Orthorhombic Dy6Ni2Ga from first principles

The starting structure is Materials Project mp-1189487.

Method
VASP relaxed the atoms and the lattice in PBE, with PBE PAW potentials (Ni_pv, Ga_d, Dy_3), a 520 eV cutoff, Gaussian smearing of 0.1 eV and 4×4×4 k-points along the computed cell's own vectors. The spins are collinear and spin–orbit coupling is left out, so no moment has an orbital part. An atom's moment is the part within a sphere round it, so the atoms' moments needn't add up to the cell's.

Computing times, on virtual CPUs of a shared Intel Xeon server
Method | k-points | Work | Runs | Total CPU time
PBE (VASP) | 4×4×4 | 1 cell of 18 atoms, relaxed | 5 | 9.4 h
A total includes any relaxation, mostly from another method's geometry, and further runs for band edges, spin states, other properties or references, whose cells and meshes can differ.

The 4f electrons of Dy are frozen in the core, as in Dy³⁺, so no computed moment includes theirs. By Hund's rules the free ion has 10 μB, from spin and orbit together, and a crystal's field can lower that. The PBE formation energy is against the pure elements, each relaxed by the same method, and has no fitted corrections. In a test on known compounds, such values lay typically 0.05 eV per atom from measured enthalpies, and over 0.18 in one case of ten. It doesn't show whether the crystal is stable against other compounds.

Results
Property | Method and value
Net spin moment of the 18-atom cell, without the 4f electrons of Dy | PBE gives 0.00 μB
Formation energy | PBE gives −0.370 eV/atom
Volume | PBE gives 24.44 Å³ per atom

In PBE the state given has no atom with a moment of 0.1 μB or more, and no gap or one of under 0.1 eV. Its spins started with sizes of 1.5 μB on Ni. The crystal was first relaxed from a start with parallel spins, and two other patterns of signs were then tried at that geometry. Both ended with much the same moments as the first. An order that wasn't tried may lie lower. The relaxation kept the symmetry of the atoms and their starting spins. Any distortions of under 0.02 Å were then averaged out.

Structure
The crystal is orthorhombic, Immm (No. 71), with a = 9.227 Å, b = 9.574 Å, c = 9.962 Å. These and the sites are of the conventional cell, and the computed one has 18 atoms.

Element | Site | Position | Spin moment in PBE, without the 4f electrons of Dy (μB)
Ni | 4h | 0, 0.1524, 1/2 | 0.00
Ni | 4i | 0, 0, 0.1216 | 0.00
Ga | 2b | 1/2, 0, 0 | 0.00
Ga | 2d | 0, 1/2, 0 | 0.00
Dy | 8l | 0, 0.3050, 0.2638 | 0.00
Dy | 8m | 0.1927, 0, 0.3264 | 0.00
Dy | 8n | 0.2153, 0.1803, 0 | 0.00